Relaxed structures from a DFT study of interstitial C in Bi2Te3 (R-3m)

They can include metastable forms and reference structures, such as a clean host or a free molecule. Learned potentials proposed many of the starting structures, and made any amorphous part.

A periodic cell (Bi20CTe30, charge -1, atomic moments summing to 0.7 μB), relaxed in r2SCAN+rVV10:
51
Lattice="-10.9873 3.8061 0 -2.1975 6.3435 -10.4599 -2.1975 -8.8809 -10.4599" pbc="T T T"
Te -4.393 -2.513 -20.876
Bi -8.815 -0.023 -18.893
Bi -13.279 -0.076 -18.814
Te -11.017 -1.295 -17.069
Te -6.614 -1.287 -17.132
Te -13.24 2.52 -17.14
Te -13.18 -2.536 -14.265
Te -8.785 -2.508 -14.321
Te -4.437 -2.493 -14.339
Te -11.028 1.337 -14.342
Te -6.601 1.381 -14.325
Te -8.783 5.092 -14.259
Te -13.207 5.175 -14.291
Bi -10.994 -3.848 -12.558
Bi -13.235 0.045 -12.615
Bi -8.854 0.009 -12.614
Bi -4.423 0.043 -12.603
Bi -11.042 3.868 -12.583
Bi -6.624 -3.809 -12.537
Bi -6.547 3.789 -12.509
Bi -13.127 7.656 -12.4
Te -11.045 -1.436 -10.683
Te -2.287 -1.316 -10.652
Te -8.807 -5.101 -10.468
Te -4.421 -5.045 -10.454
Te -6.677 -1.211 -10.533
Te -4.356 2.496 -10.458
Te -8.781 2.624 -10.532
Te -11.001 6.276 -10.41
Te -6.63 6.293 -10.361
Bi -10.943 1.173 -8.806
Bi -8.86 -2.559 -8.489
Bi -4.52 -2.513 -8.506
Bi -6.632 1.297 -8.465
Bi -4.367 4.999 -8.36
Bi -2.24 -6.322 -8.321
Bi -2.126 0.748 -8.174
Bi -8.828 5.049 -8.231
C -12.084 2.557 -7.358
Te -8.911 0.011 -6.799
Te -6.663 -3.819 -6.71
Te -2.088 -3.137 -6.718
Te -4.585 -0.058 -6.641
Te -6.585 3.735 -6.61
Te -2.249 3.745 -6.634
Te -11.021 3.935 -6.029
Te -8.72 2.425 -3.81
Te -4.381 2.545 -3.764
Te -2.131 -1.159 -3.704
Bi -6.617 1.2 -1.993
Bi -2.221 1.296 -1.969

A periodic cell (Bi20CTe30, charge +1, atomic moments summing to 0.7 μB), relaxed in r2SCAN+rVV10:
51
Lattice="-10.9873 3.8061 0 -2.1975 6.3435 -10.4599 -2.1975 -8.8809 -10.4599" pbc="T T T"
Bi -13.202 -0.006 -18.852
Bi -8.802 0.006 -18.801
Te -10.999 -1.275 -17.097
Te -6.61 -1.278 -17.113
Te -13.212 2.526 -17.123
Te -13.176 -2.472 -14.284
Te -8.76 -2.461 -14.286
Te -4.373 -2.485 -14.294
Te -10.994 1.319 -14.269
Te -6.572 1.362 -14.29
Te -13.178 5.139 -14.306
Te -8.761 5.205 -14.142
Bi -10.998 -3.755 -12.553
Bi -4.435 0.042 -12.609
Bi -6.585 -3.769 -12.55
Bi -13.211 0.001 -12.515
Bi -8.785 0.034 -12.523
Bi -11.073 3.783 -12.545
Bi -6.439 3.83 -12.462
Bi -13.135 7.668 -12.537
Te -13.174 -5.059 -10.477
Te -4.409 -5.085 -10.488
Te -8.797 -5.042 -10.46
Te -6.591 -1.254 -10.492
Te -10.985 -1.222 -10.463
Te -8.799 2.598 -10.492
Te -4.361 2.564 -10.483
Te -13.161 2.541 -10.408
Te -11.027 6.375 -10.418
Te -6.609 6.408 -10.444
Bi -8.811 -2.568 -8.452
Bi -11.06 1.336 -8.503
Bi -6.602 1.304 -8.506
Bi -2.202 -6.349 -8.415
Bi -4.445 -2.626 -8.426
Bi -8.795 5.091 -8.398
Bi -4.404 5.099 -8.404
Bi -2.184 1.302 -8.264
Te -2.22 -3.822 -6.688
Te -6.613 3.778 -6.682
Te -6.655 -3.636 -6.577
Te -8.565 -0.165 -6.571
Te -4.722 -0.181 -6.574
Te -11.001 3.79 -6.638
Te -2.244 3.803 -6.617
C -6.679 -1.295 -5.872
Te -2.129 -1.209 -3.832
Te -8.734 2.623 -3.813
Te -4.397 2.584 -3.798
Bi -2.197 1.304 -2.068
Bi -6.593 1.453 -1.9

A periodic cell (Bi20CTe30, charge +3, atomic moments summing to 0.6 μB), relaxed in r2SCAN+rVV10:
51
Lattice="-10.9873 3.8061 0 -2.1975 6.3435 -10.4599 -2.1975 -8.8809 -10.4599" pbc="T T T"
Bi -13.157 -0.011 -18.854
Bi -8.773 0.02 -18.824
Te -10.988 -1.293 -17.093
Te -6.598 -1.311 -17.087
Te -13.212 2.49 -17.12
Te -13.125 -2.462 -14.294
Te -8.78 -2.502 -14.31
Te -4.367 -2.473 -14.286
Te -10.967 1.314 -14.302
Te -6.614 1.271 -14.284
Te -13.172 5.12 -14.313
Bi -6.599 -3.764 -12.556
Bi -8.822 -0.031 -12.56
Bi -6.715 3.72 -12.577
Bi -11.034 3.827 -12.618
Bi -10.951 -3.792 -12.526
Bi -4.414 -0.006 -12.506
Bi -13.16 0.068 -12.546
Bi -13.043 7.527 -12.512
Te -8.775 -5.085 -10.469
Te -4.411 -5.087 -10.496
Te -11.007 -1.3 -10.47
Te -6.603 -1.258 -10.466
Te -13.191 2.539 -10.495
Te -4.388 2.577 -10.471
Te -10.97 6.353 -10.483
Te -2.207 -8.828 -10.408
Te -8.801 2.521 -10.398
Te -6.588 6.351 -10.396
Bi -4.452 -2.566 -8.484
Bi -11.037 1.127 -8.469
Bi -6.707 1.328 -8.545
Bi -2.205 1.323 -8.515
Bi -8.605 5.211 -8.476
Bi -2.206 -6.505 -8.448
Bi -8.802 -2.564 -8.401
Bi -4.373 5.046 -8.356
Te -6.614 -3.818 -6.651
Te -8.81 -0.028 -6.702
Te -2.195 3.746 -6.656
Te -6.63 3.772 -6.684
Te -4.136 -0.216 -6.574
Te -2.273 -3.568 -6.537
Te -11.358 3.553 -6.539
C -2.246 -1.342 -5.908
Te -6.583 -1.223 -3.834
Te -8.745 2.571 -3.813
Te -4.35 2.614 -3.838
Te -2.183 -1.227 -3.693
Bi -6.538 1.328 -2.077
Bi -2.126 1.514 -2.043

A periodic cell (Bi20CTe30, charge +3, net moment 1 μB), relaxed in HSE06:
51
Lattice="-10.9873 3.8061 0 -2.1975 6.3435 -10.4599 -2.1975 -8.8809 -10.4599" pbc="T T T"
Te -4.419 -2.524 -20.893
Bi -13.198 -0.036 -18.87
Bi -8.872 0.03 -18.838
Te -6.692 -1.372 -17.123
Te -11.031 -1.284 -17.106
Te -13.246 2.463 -17.148
Te -6.337 1.556 -14.384
Te -8.867 -2.469 -14.277
Te -13.218 -2.449 -14.276
Te -4.426 -2.429 -14.296
Te -11.009 1.325 -14.249
Te -13.109 5.075 -14.25
Te -8.774 5.133 -14.196
Bi -11.065 -3.81 -12.562
Bi -6.678 -3.702 -12.557
Bi -13.252 0.101 -12.6
Bi -13.125 7.487 -12.562
Bi -4.334 0.007 -12.49
Bi -10.969 3.816 -12.494
Bi -9.088 -0.113 -12.4
Bi -6.633 3.966 -12.36
Te -4.436 -5.066 -10.535
Te -8.821 -5.037 -10.471
Te -2.227 -1.285 -10.47
Te -11.057 -1.249 -10.532
Te -6.636 -1.225 -10.494
Te -11.002 6.354 -10.481
Te -6.601 6.392 -10.471
Te -8.782 2.544 -10.445
Te -4.392 2.54 -10.448
Bi -2.309 -6.683 -8.435
Bi -8.854 -2.541 -8.435
Bi -4.558 -2.352 -8.439
Bi -6.599 1.289 -8.403
Bi -2.205 1.302 -8.441
Bi -4.451 4.987 -8.385
Bi -8.768 5.115 -8.371
Bi -10.836 1.446 -8.347
Te -2.284 -3.786 -6.821
Te -6.665 -3.806 -6.703
Te -8.787 -0.018 -6.675
Te -4.437 -0.002 -6.662
Te -10.975 3.849 -6.657
Te -6.635 3.762 -6.658
Te -2.243 3.755 -6.675
C -2.779 -3.461 -4.826
Te -2.253 -1.612 -4.017
Te -8.801 2.56 -3.813
Te -4.403 2.657 -3.786
Bi -6.61 1.337 -2.071
Bi -2.252 1.604 -1.949

A periodic cell (Bi20CTe30, charge +1, net moment 1 μB), relaxed in HSE06:
51
Lattice="-10.9873 3.8061 0 -2.1975 6.3435 -10.4599 -2.1975 -8.8809 -10.4599" pbc="T T T"
Bi -13.127 0.015 -18.836
Bi -8.814 0.073 -18.79
Te -6.597 -1.411 -17.246
Te -13.199 2.529 -17.131
Te -10.975 -1.145 -17.006
Te -8.498 -2.631 -14.691
Te -6.689 0.733 -14.378
Te -4.294 -2.557 -14.228
Te -13.112 -2.463 -14.24
Te -13.163 5.118 -14.21
Te -8.756 5.139 -14.166
Te -10.958 1.38 -14.115
C -7.998 -0.809 -13.855
Bi -6.518 -3.868 -12.556
Bi -10.915 -3.785 -12.594
Bi -4.359 -0.097 -12.489
Bi -13.153 0.02 -12.472
Bi -11.01 3.894 -12.458
Bi -13.171 7.632 -12.491
Bi -6.595 4.02 -12.308
Bi -8.921 0.25 -12.124
Te -8.746 -5.062 -10.453
Te -4.41 -5.08 -10.485
Te -13.077 -5.023 -10.52
Te -4.362 2.486 -10.477
Te -6.569 6.322 -10.487
Te -10.961 -1.308 -10.429
Te -6.593 -1.247 -10.428
Te -13.157 2.53 -10.417
Te -10.964 6.391 -10.405
Te -8.792 2.801 -10.187
Bi -4.335 4.979 -8.462
Bi -2.19 -6.374 -8.372
Bi -8.778 -2.536 -8.374
Bi -4.383 -2.506 -8.386
Bi -6.599 1.242 -8.385
Bi -2.172 1.259 -8.374
Bi -10.972 1.3 -8.284
Bi -8.781 5.113 -8.248
Te -2.237 -3.865 -6.697
Te -4.397 -0.043 -6.655
Te -6.545 3.777 -6.654
Te -2.184 3.772 -6.677
Te -6.581 -3.831 -6.641
Te -8.787 -0.053 -6.636
Te -11.022 3.776 -6.567
Te -8.749 2.585 -3.81
Te -4.326 2.552 -3.778
Te -2.198 -1.244 -3.727
Bi -6.601 1.322 -2.047
Bi -2.112 1.313 -2.049

A periodic cell (Bi20CTe30, charge -1, net moment 1 μB), relaxed in HSE06:
51
Lattice="-10.9873 3.8061 0 -2.1975 6.3435 -10.4599 -2.1975 -8.8809 -10.4599" pbc="T T T"
Te -4.376 -2.542 -20.218
Bi -8.739 -0.026 -18.87
Bi -13.03 -0.081 -18.656
Te -6.607 -1.284 -17.081
Te -10.823 -1.392 -17.047
Te -13.151 2.484 -17.008
Te -13.136 -2.398 -14.384
Te -13.204 5.027 -14.326
Te -8.684 -2.498 -14.181
Te -4.387 -2.512 -14.186
Te -10.939 1.309 -14.212
Te -6.586 1.306 -14.219
Te -8.792 5.127 -14.24
Bi -11.255 -3.929 -12.575
Bi -11.044 3.872 -12.551
Bi -13.244 7.895 -12.577
Bi -6.598 -3.843 -12.486
Bi -8.792 -0.057 -12.494
Bi -13.161 0.029 -12.486
Bi -4.354 0.041 -12.545
Bi -6.613 3.822 -12.54
Te -2.201 -1.262 -10.461
Te -8.807 2.571 -10.469
Te -11.038 6.412 -10.452
Te -6.511 6.35 -10.471
Te -8.845 -5.122 -10.413
Te -4.304 -5.143 -10.416
Te -11.008 -1.319 -10.431
Te -6.592 -1.297 -10.414
Te -4.414 2.599 -10.428
Bi -6.631 1.244 -8.456
Bi -8.802 5.061 -8.493
Bi -8.789 -2.573 -8.383
Bi -4.385 -2.554 -8.396
Bi -11.009 1.253 -8.397
Bi -2.215 1.284 -8.412
Bi -2.161 -6.225 -8.213
Bi -4.525 4.957 -8.245
Te -6.589 -3.853 -6.676
Te -8.833 -0.059 -6.69
Te -4.455 -0.022 -6.707
Te -6.791 3.69 -6.654
Te -10.997 3.796 -6.717
Te -2.245 3.718 -6.589
Te -2.202 -3.673 -6.534
Te -2.243 -1.235 -3.951
Te -8.743 2.488 -3.859
Te -4.432 2.61 -3.799
Bi -1.962 1.169 -2.158
Bi -6.563 1.298 -2.033
C -11.008 3.818 -1.377

A periodic cell (Bi20CTe30, charge +2, net moment 2 μB), relaxed in HSE06:
51
Lattice="-10.9873 3.8061 0 -2.1975 6.3435 -10.4599 -2.1975 -8.8809 -10.4599" pbc="T T T"
Bi -13.197 -0.027 -18.872
Bi -8.846 0.044 -18.862
Te -13.249 2.483 -17.161
Te -11.023 -1.276 -17.136
Te -6.674 -1.345 -17.142
Te -6.341 1.589 -14.36
Te -13.216 -2.47 -14.279
Te -8.835 -2.479 -14.256
Te -4.423 -2.439 -14.274
Te -11.024 1.316 -14.237
Te -13.121 5.095 -14.243
Te -8.769 5.14 -14.195
Bi -11.057 -3.813 -12.565
Bi -13.27 0.07 -12.564
Bi -13.153 7.548 -12.556
Bi -6.635 -3.755 -12.534
Bi -4.334 0.023 -12.496
Bi -10.974 3.821 -12.49
Bi -9.064 -0.107 -12.41
Bi -6.623 3.988 -12.356
Te -11.034 -1.25 -10.55
Te -2.233 -8.851 -10.459
Te -4.413 -5.096 -10.504
Te -8.82 -5.03 -10.463
Te -2.224 -1.27 -10.472
Te -6.627 -1.228 -10.487
Te -11.008 6.363 -10.482
Te -8.803 2.539 -10.433
Te -4.394 2.552 -10.445
Te -6.607 6.416 -10.433
Bi -2.32 -6.631 -8.473
Bi -4.534 -2.471 -8.495
Bi -8.841 -2.542 -8.415
Bi -6.59 1.267 -8.4
Bi -2.229 1.287 -8.424
Bi -4.45 5 -8.383
Bi -8.775 5.112 -8.397
Bi -10.873 1.43 -8.344
Te -2.296 -3.834 -6.784
Te -6.67 -3.787 -6.687
Te -8.796 -0.003 -6.668
Te -4.436 -0.034 -6.694
Te -10.991 3.838 -6.653
Te -6.634 3.777 -6.668
Te -2.239 3.77 -6.674
C -2.848 -3.367 -4.827
Te -2.273 -1.496 -3.927
Te -8.795 2.559 -3.816
Te -4.394 2.623 -3.795
Bi -6.61 1.331 -2.063
Bi -2.218 1.415 -2.082

A periodic cell (Bi20CTe30, charge +3, net moment 1 μB), relaxed in DD-RSH-CAM:
51
Lattice="-10.9873 3.8061 0 -2.1975 6.3435 -10.4599 -2.1975 -8.8809 -10.4599" pbc="T T T"
Te -4.423 -2.531 -20.898
Bi -13.201 -0.034 -18.859
Bi -8.871 0.031 -18.828
Te -6.695 -1.367 -17.104
Te -11.036 -1.286 -17.081
Te -13.253 2.466 -17.124
Te -6.362 1.557 -14.391
Te -13.219 -2.46 -14.297
Te -8.859 -2.457 -14.3
Te -4.425 -2.427 -14.315
Te -11.003 1.329 -14.276
Te -13.112 5.077 -14.268
Te -8.77 5.138 -14.223
Bi -11.058 -3.805 -12.565
Bi -6.67 -3.711 -12.568
Bi -13.247 0.091 -12.606
Bi -13.129 7.5 -12.569
Bi -4.344 0.01 -12.497
Bi -10.968 3.817 -12.507
Bi -9.072 -0.101 -12.411
Bi -6.627 3.969 -12.366
Te -4.435 -5.056 -10.528
Te -8.822 -5.038 -10.472
Te -11.064 -1.254 -10.523
Te -2.222 -1.289 -10.474
Te -6.642 -1.23 -10.496
Te -10.998 6.356 -10.484
Te -6.605 6.4 -10.464
Te -8.775 2.548 -10.45
Te -4.392 2.542 -10.447
Bi -2.309 -6.663 -8.438
Bi -8.862 -2.542 -8.425
Bi -4.547 -2.366 -8.441
Bi -6.599 1.288 -8.389
Bi -2.202 1.298 -8.43
Bi -4.453 4.992 -8.368
Bi -8.778 5.114 -8.357
Bi -10.839 1.435 -8.345
Te -2.277 -3.796 -6.822
Te -6.659 -3.805 -6.688
Te -8.788 -0.029 -6.651
Te -4.431 -0.01 -6.649
Te -10.983 3.84 -6.636
Te -6.642 3.757 -6.631
Te -2.243 3.752 -6.648
C -2.776 -3.461 -4.819
Te -2.251 -1.593 -4.033
Te -8.803 2.567 -3.839
Te -4.398 2.648 -3.813
Bi -6.612 1.338 -2.084
Bi -2.25 1.591 -1.952

A periodic cell (Bi20CTe30, charge +1, net moment 1 μB), relaxed in DD-RSH-CAM:
51
Lattice="-10.9873 3.8061 0 -2.1975 6.3435 -10.4599 -2.1975 -8.8809 -10.4599" pbc="T T T"
Bi -13.129 0.015 -18.826
Bi -8.816 0.073 -18.783
Te -6.6 -1.426 -17.234
Te -13.198 2.524 -17.103
Te -8.782 2.51 -17.069
Te -10.976 -1.158 -16.98
Te -8.497 -2.614 -14.722
Te -6.688 0.755 -14.396
Te -4.292 -2.55 -14.251
Te -13.109 -2.46 -14.269
Te -13.162 5.122 -14.237
Te -8.749 5.141 -14.195
Te -10.951 1.378 -14.141
C -7.995 -0.8 -13.854
Bi -6.525 -3.863 -12.567
Bi -10.908 -3.78 -12.605
Bi -4.361 -0.09 -12.499
Bi -13.151 0.018 -12.481
Bi -11.006 3.893 -12.47
Bi -13.169 7.632 -12.501
Bi -6.593 4.005 -12.321
Bi -8.915 0.257 -12.125
Te -8.747 -5.062 -10.452
Te -4.41 -5.079 -10.486
Te -13.079 -5.024 -10.519
Te -4.362 2.483 -10.476
Te -6.568 6.325 -10.49
Te -10.966 -1.31 -10.425
Te -6.594 -1.248 -10.426
Te -13.157 2.531 -10.418
Te -10.965 6.39 -10.406
Te -8.793 2.795 -10.187
Bi -4.338 4.971 -8.461
Bi -2.189 -6.373 -8.363
Bi -8.778 -2.536 -8.363
Bi -4.387 -2.508 -8.375
Bi -6.6 1.241 -8.375
Bi -2.173 1.259 -8.362
Bi -10.973 1.3 -8.273
Bi -8.783 5.116 -8.241
Te -2.241 -3.869 -6.671
Te -8.79 -0.058 -6.608
Te -4.401 -0.046 -6.627
Te -6.552 3.773 -6.625
Te -2.186 3.769 -6.648
Te -11.024 3.774 -6.539
Te -2.199 -1.246 -3.754
Te -8.747 2.591 -3.837
Te -4.322 2.557 -3.805
Bi -6.597 1.322 -2.057
Bi -2.111 1.311 -2.06

A periodic cell (Bi20CTe30, charge -1, net moment 1 μB), relaxed in DD-RSH-CAM:
51
Lattice="-10.9873 3.8061 0 -2.1975 6.3435 -10.4599 -2.1975 -8.8809 -10.4599" pbc="T T T"
Te -4.375 -2.539 -20.226
Bi -8.74 -0.026 -18.861
Bi -13.037 -0.075 -18.648
Te -6.609 -1.286 -17.053
Te -8.791 2.486 -17.107
Te -10.827 -1.393 -17.022
Te -13.155 2.486 -16.972
Te -13.134 -2.404 -14.404
Te -13.202 5.043 -14.354
Te -8.688 -2.5 -14.198
Te -4.384 -2.508 -14.215
Te -10.938 1.313 -14.24
Te -6.585 1.311 -14.249
Bi -11.245 -3.934 -12.58
Bi -4.354 0.043 -12.555
Bi -6.608 3.824 -12.551
Bi -11.04 3.874 -12.562
Bi -13.242 7.886 -12.583
Bi -6.592 -3.846 -12.492
Bi -8.792 -0.055 -12.502
Bi -13.16 0.025 -12.496
Te -2.201 -1.261 -10.462
Te -8.809 2.57 -10.471
Te -11.039 6.413 -10.453
Te -6.515 6.35 -10.471
Te -8.841 -5.121 -10.413
Te -4.306 -5.142 -10.416
Te -11.008 -1.321 -10.431
Te -6.591 -1.297 -10.415
Te -4.413 2.599 -10.429
Bi -8.804 5.064 -8.485
Bi -8.792 -2.574 -8.372
Bi -4.386 -2.555 -8.385
Bi -6.633 1.244 -8.447
Bi -11.011 1.252 -8.386
Bi -2.217 1.284 -8.402
Bi -2.163 -6.228 -8.204
Bi -4.522 4.965 -8.242
Te -8.835 -0.063 -6.66
Te -4.458 -0.024 -6.681
Te -10.999 3.793 -6.689
Te -6.787 3.691 -6.64
Te -2.248 3.719 -6.562
Te -2.206 -3.683 -6.503
Te -2.232 -1.232 -3.978
Te -8.745 2.481 -3.884
Te -6.59 -1.211 -3.811
Te -4.426 2.61 -3.827
Bi -1.967 1.168 -2.161
Bi -6.562 1.296 -2.041
C -11.009 3.817 -1.389

A periodic cell (Bi20CTe30, charge +2, net moment 2 μB), relaxed in DD-RSH-CAM:
51
Lattice="-10.9873 3.8061 0 -2.1975 6.3435 -10.4599 -2.1975 -8.8809 -10.4599" pbc="T T T"
Bi -13.199 -0.025 -18.862
Bi -8.847 0.043 -18.847
Te -11.029 -1.28 -17.105
Te -6.676 -1.335 -17.111
Te -13.255 2.482 -17.131
Te -6.362 1.585 -14.368
Te -13.211 -2.471 -14.302
Te -8.828 -2.458 -14.286
Te -4.422 -2.437 -14.301
Te -11.014 1.324 -14.269
Te -13.126 5.093 -14.264
Te -8.761 5.145 -14.223
Bi -11.048 -3.807 -12.571
Bi -6.636 -3.753 -12.552
Bi -13.256 0.069 -12.575
Bi -13.151 7.555 -12.557
Bi -4.346 0.023 -12.5
Bi -10.973 3.827 -12.508
Bi -9.044 -0.087 -12.423
Bi -6.615 3.987 -12.358
Te -2.233 -8.861 -10.469
Te -4.415 -5.097 -10.512
Te -8.822 -5.03 -10.466
Te -11.047 -1.267 -10.539
Te -2.215 -1.277 -10.472
Te -6.643 -1.233 -10.495
Te -11 6.362 -10.483
Te -8.796 2.54 -10.438
Te -4.392 2.55 -10.442
Te -6.61 6.427 -10.428
Bi -2.307 -6.614 -8.476
Bi -4.535 -2.471 -8.495
Bi -8.848 -2.544 -8.405
Bi -6.596 1.264 -8.387
Bi -2.221 1.285 -8.41
Bi -4.454 5.014 -8.371
Bi -8.784 5.107 -8.383
Bi -10.883 1.412 -8.336
Te -2.299 -3.843 -6.797
Te -6.663 -3.789 -6.658
Te -4.428 -0.042 -6.673
Te -8.802 -0.018 -6.636
Te -10.996 3.822 -6.627
Te -6.639 3.765 -6.64
Te -2.243 3.768 -6.65
C -2.849 -3.364 -4.827
Te -2.265 -1.484 -3.933
Te -8.792 2.566 -3.845
Te -4.393 2.623 -3.825
Bi -6.613 1.333 -2.074
Bi -2.218 1.416 -2.084

A periodic cell (Bi20CTe30, charge +2), relaxed in HSE06:
51
Lattice="-10.9873 3.8061 0 -2.1975 6.3435 -10.4599 -2.1975 -8.8809 -10.4599" pbc="T T T"
Bi -8.906 0.137 -18.884
Bi -13.201 -0.023 -18.848
Te -6.659 -1.282 -17.239
Te -11.022 -1.31 -17.148
Te -13.146 2.49 -17.11
Te -8.804 2.494 -17.111
C -6.627 -1.174 -15.058
Te -8.434 -2.301 -14.367
Te -6.57 0.954 -14.383
Te -4.493 -2.429 -14.268
Te -13.196 -2.498 -14.242
Te -10.97 1.297 -14.202
Te -13.15 5.073 -14.245
Te -8.77 5.128 -14.223
Bi -6.565 -3.833 -12.455
Bi -4.364 -0.032 -12.523
Bi -13.233 0.056 -12.543
Bi -10.979 3.836 -12.493
Bi -13.201 7.599 -12.542
Bi -11.192 -3.87 -12.441
Bi -8.799 0.097 -12.428
Bi -6.605 4.022 -12.433
Te -8.814 -5.078 -10.465
Te -8.757 2.542 -10.45
Te -6.588 6.276 -10.525
Te -4.378 -5.13 -10.425
Te -10.98 -1.265 -10.421
Te -6.555 -1.281 -10.429
Te -13.154 2.506 -10.421
Te -4.359 2.557 -10.402
Te -10.985 6.336 -10.446
Bi -8.791 -2.516 -8.376
Bi -4.371 -2.543 -8.416
Bi -6.611 1.166 -8.379
Bi -2.177 1.21 -8.376
Bi -10.966 1.268 -8.393
Bi -4.453 4.801 -8.416
Bi -8.832 5.051 -8.38
Bi -2.071 -6.241 -8.343
Te -4.409 -0.074 -6.654
Te -6.629 3.7 -6.659
Te -2.224 3.731 -6.662
Te -2.161 -3.821 -6.643
Te -8.788 -0.049 -6.642
Te -10.99 3.759 -6.636
Te -2.186 -1.227 -3.794
Te -8.794 2.593 -3.789
Te -4.386 2.597 -3.783
Bi -6.63 1.315 -2.061
Bi -2.212 1.313 -2.09
Te -10.953 3.806 -0.083

A periodic cell (Bi20CTe30, charge +2), relaxed in DD-RSH-CAM:
51
Lattice="-10.9873 3.8061 0 -2.1975 6.3435 -10.4599 -2.1975 -8.8809 -10.4599" pbc="T T T"
Bi -8.912 0.081 -18.867
Bi -13.208 -0.043 -18.831
Te -6.651 -1.351 -17.206
Te -11.033 -1.298 -17.104
Te -13.18 2.495 -17.082
Te -8.824 2.48 -17.087
C -6.556 -1.153 -14.997
Te -8.458 -2.296 -14.362
Te -13.167 -2.496 -14.252
Te -4.575 -2.367 -14.291
Te -6.546 1.069 -14.324
Te -13.154 5.075 -14.278
Te -10.977 1.307 -14.221
Bi -13.181 7.606 -12.571
Bi -11.123 -3.865 -12.487
Bi -13.167 0.011 -12.456
Bi -4.368 0.021 -12.478
Bi -8.782 0.117 -12.459
Bi -10.983 3.841 -12.507
Bi -6.587 3.943 -12.504
Bi -6.585 -3.84 -12.429
Te -11.019 -1.25 -10.471
Te -6.579 6.262 -10.524
Te -8.806 -5.088 -10.444
Te -4.402 -5.125 -10.444
Te -6.579 -1.267 -10.43
Te -13.172 2.515 -10.433
Te -8.769 2.567 -10.427
Te -4.356 2.561 -10.415
Te -10.992 6.343 -10.445
Bi -4.448 4.844 -8.471
Bi -4.381 -2.541 -8.407
Bi -6.612 1.193 -8.374
Bi -2.171 1.223 -8.35
Bi -10.97 1.272 -8.379
Bi -8.817 5.048 -8.386
Bi -2.114 -6.283 -8.336
Bi -8.785 -2.537 -8.332
Te -6.613 3.724 -6.654
Te -2.187 -3.835 -6.631
Te -4.419 -0.07 -6.628
Te -8.809 -0.042 -6.62
Te -2.241 3.739 -6.643
Te -10.987 3.755 -6.611
Te -6.57 -1.227 -3.802
Te -2.178 -1.233 -3.839
Te -8.759 2.588 -3.83
Te -4.379 2.599 -3.796
Bi -6.603 1.292 -2.066
Bi -2.2 1.286 -2.089
Te -10.933 3.798 -0.105

A periodic cell (Bi20CTe30, charge +2), relaxed in r2SCAN+rVV10:
51
Lattice="-10.9873 3.8061 0 -2.1975 6.3435 -10.4599 -2.1975 -8.8809 -10.4599" pbc="T T T"
Bi -8.912 0.074 -18.879
Bi -13.21 -0.039 -18.838
Te -6.652 -1.351 -17.213
Te -11.031 -1.298 -17.104
Te -13.182 2.493 -17.085
Te -8.824 2.48 -17.086
C -6.563 -1.161 -14.987
Te -13.166 -2.5 -14.254
Te -4.56 -2.377 -14.284
Te -8.498 -2.32 -14.342
Te -6.549 1.092 -14.306
Te -13.158 5.077 -14.267
Te -8.771 5.11 -14.263
Te -10.982 1.303 -14.22
Bi -13.177 7.607 -12.559
Bi -11.105 -3.857 -12.492
Bi -13.168 0.003 -12.459
Bi -4.365 0.022 -12.46
Bi -10.983 3.837 -12.501
Bi -6.585 3.921 -12.516
Bi -6.588 -3.844 -12.425
Bi -8.786 0.112 -12.447
Te -8.805 -5.085 -10.452
Te -11.018 -1.252 -10.472
Te -6.583 6.27 -10.516
Te -4.402 -5.125 -10.444
Te -6.584 -1.271 -10.431
Te -13.177 2.517 -10.435
Te -8.77 2.564 -10.43
Te -4.36 2.56 -10.426
Te -10.988 6.345 -10.449
Bi -4.443 4.865 -8.483
Bi -4.384 -2.542 -8.404
Bi -6.608 1.202 -8.38
Bi -2.172 1.23 -8.359
Bi -10.97 1.276 -8.386
Bi -8.812 5.058 -8.39
Bi -2.114 -6.283 -8.343
Bi -8.782 -2.538 -8.338
Te -6.608 3.737 -6.66
Te -2.188 -3.83 -6.63
Te -4.417 -0.062 -6.632
Te -8.807 -0.038 -6.629
Te -10.988 3.758 -6.62
Te -2.238 3.751 -6.647
Te -2.177 -1.238 -3.831
Te -8.758 2.59 -3.826
Te -4.377 2.588 -3.791
Bi -6.602 1.284 -2.064
Bi -2.199 1.281 -2.077
Te -10.934 3.801 -0.087

A periodic cell (Bi20CTe30, charge +4), relaxed in HSE06:
51
Lattice="-10.9873 3.8061 0 -2.1975 6.3435 -10.4599 -2.1975 -8.8809 -10.4599" pbc="T T T"
Te -4.393 -2.535 -20.878
Bi -13.123 -0.043 -18.851
Bi -8.754 0.032 -18.825
Te -13.222 2.445 -17.161
Te -10.949 -1.265 -17.1
Te -6.594 -1.342 -17.123
Te -8.776 -2.502 -14.3
Te -4.367 -2.465 -14.251
Te -13.111 -2.425 -14.27
Te -10.969 1.31 -14.293
Te -13.168 5.088 -14.313
Te -6.633 1.251 -14.243
Te -8.786 5.108 -14.248
Bi -8.852 -0.043 -12.582
Bi -6.75 3.691 -12.571
Bi -11.061 3.818 -12.63
Bi -10.94 -3.792 -12.53
Bi -6.599 -3.751 -12.544
Bi -4.424 -0.015 -12.481
Bi -13.164 0.095 -12.529
Bi -13.008 7.459 -12.537
Te -8.778 -5.09 -10.471
Te -4.41 -5.079 -10.505
Te -2.203 -1.263 -10.489
Te -4.384 2.569 -10.464
Te -10.988 6.339 -10.502
Te -11.013 -1.296 -10.445
Te -6.583 -1.263 -10.441
Te -8.834 2.536 -10.39
Te -6.565 6.348 -10.401
Bi -2.2 -6.656 -8.556
Bi -6.79 1.374 -8.623
Bi -4.484 -2.549 -8.504
Bi -11.05 1.123 -8.478
Bi -2.207 1.355 -8.548
Bi -8.535 5.284 -8.501
Bi -8.819 -2.576 -8.396
Bi -4.366 5.012 -8.343
Te -8.813 -0.023 -6.751
Te -6.609 -3.811 -6.679
Te -2.183 3.738 -6.674
Te -6.642 3.782 -6.732
Te -4.059 -0.261 -6.546
Te -11.409 3.547 -6.528
Te -2.266 -3.395 -6.411
C -2.239 -1.289 -5.846
Te -8.738 2.567 -3.774
Te -4.356 2.647 -3.815
Te -2.197 -1.253 -3.657
Bi -6.526 1.338 -2.057
Bi -2.123 1.575 -2.096
